Relaxed structures: Ba2ZrRhO6

In Ba2ZrRhO6, one Zr atom in 4 was replaced by Sc, Nb or Hf. All runs used one cell of 40 atoms, in which the atoms and the lattice relaxed.

Ba2ZrRhO6 (Fm-3m), spin-polarized, relaxed in r2SCAN (VASP):
{"group": "Fm-3m", "cell": {"a": 8.188}, "sites": [["Ba", "8c", 0.25, 0.25, 0.25], ["O", "24e", 0, 0, 0.2452], ["Rh", "4a", 0, 0, 0], ["Zr", "4b", 0, 0, 0.5]]}

Ba2ZrRhO6 (Fm-3m), spin-polarized, relaxed in PBEsol (Quantum ESPRESSO):
{"group": "Fm-3m", "cell": {"a": 8.143}, "sites": [["Ba", "8c", 0.25, 0.25, 0.25], ["O", "24e", 0, 0, 0.2451], ["Rh", "4a", 0, 0, 0], ["Zr", "4b", 0, 0, 0.5]]}

Sc substituting for Zr in Ba2ZrRhO6 (Fm-3m), 1 in 4, spin-polarized, relaxed in r2SCAN (VASP):
{"group": "Pm-3m", "cell": {"a": 8.176}, "sites": [["Ba", "8g", 0.2517, 0.2517, 0.2517], ["O", "6e", 0, 0, 0.2446], ["O", "6f", 0.242, 0.5, 0.5], ["O", "12h", 0, 0.2547, 0.5], ["Rh", "1a", 0, 0, 0], ["Rh", "3c", 0, 0.5, 0.5], ["Sc", "1b", 0.5, 0.5, 0.5], ["Zr", "3d", 0, 0, 0.5]]}

Sc substituting for Zr in Ba2ZrRhO6 (Fm-3m), 1 in 4, spin-polarized, relaxed in PBEsol (Quantum ESPRESSO):
{"group": "Pm-3m", "cell": {"a": 8.131}, "sites": [["Ba", "8g", 0.2523, 0.2523, 0.2523], ["O", "6e", 0, 0, 0.2446], ["O", "6f", 0.2431, 0.5, 0.5], ["O", "12h", 0, 0.2549, 0.5], ["Rh", "1a", 0, 0, 0], ["Rh", "3c", 0, 0.5, 0.5], ["Sc", "1b", 0.5, 0.5, 0.5], ["Zr", "3d", 0, 0, 0.5]]}

Nb substituting for Zr in Ba2ZrRhO6 (Fm-3m), 1 in 4, spin-polarized, relaxed in r2SCAN (VASP):
{"group": "Pm-3m", "cell": {"a": 8.168}, "sites": [["Ba", "8g", 0.2501, 0.2501, 0.2501], ["Nb", "1b", 0.5, 0.5, 0.5], ["O", "6e", 0, 0, 0.2461], ["O", "6f", 0.2548, 0.5, 0.5], ["O", "12h", 0, 0.2554, 0.5], ["Rh", "1a", 0, 0, 0], ["Rh", "3c", 0, 0.5, 0.5], ["Zr", "3d", 0, 0, 0.5]]}

Nb substituting for Zr in Ba2ZrRhO6 (Fm-3m), 1 in 4, spin-polarized, relaxed in PBEsol (Quantum ESPRESSO) (doubtful):
{"group": "Pm-3m", "cell": {"a": 8.121}, "sites": [["Ba", "8g", 0.2495, 0.2495, 0.2495], ["Nb", "1b", 0.5, 0.5, 0.5], ["O", "6e", 0, 0, 0.2452], ["O", "6f", 0.2534, 0.5, 0.5], ["O", "12h", 0, 0.2547, 0.5], ["Rh", "1a", 0, 0, 0], ["Rh", "3c", 0, 0.5, 0.5], ["Zr", "3d", 0, 0, 0.5]]}

Hf substituting for Zr in Ba2ZrRhO6 (Fm-3m), 1 in 4, spin-polarized, relaxed in r2SCAN (VASP):
{"group": "Pm-3m", "cell": {"a": 8.179}, "sites": [["Ba", "8g", 0.2505, 0.2505, 0.2505], ["Hf", "1b", 0.5, 0.5, 0.5], ["O", "6e", 0, 0, 0.2452], ["O", "6f", 0.2472, 0.5, 0.5], ["O", "12h", 0, 0.255, 0.5], ["Rh", "1a", 0, 0, 0], ["Rh", "3c", 0, 0.5, 0.5], ["Zr", "3d", 0, 0, 0.5]]}

Hf substituting for Zr in Ba2ZrRhO6 (Fm-3m), 1 in 4, spin-polarized, relaxed in PBEsol (Quantum ESPRESSO):
{"group": "Pm-3m", "cell": {"a": 8.138}, "sites": [["Ba", "8g", 0.2502, 0.2502, 0.2502], ["Hf", "1b", 0.5, 0.5, 0.5], ["O", "6e", 0, 0, 0.2451], ["O", "6f", 0.2464, 0.5, 0.5], ["O", "12h", 0, 0.2549, 0.5], ["Rh", "1a", 0, 0, 0], ["Rh", "3c", 0, 0.5, 0.5], ["Zr", "3d", 0, 0, 0.5]]}
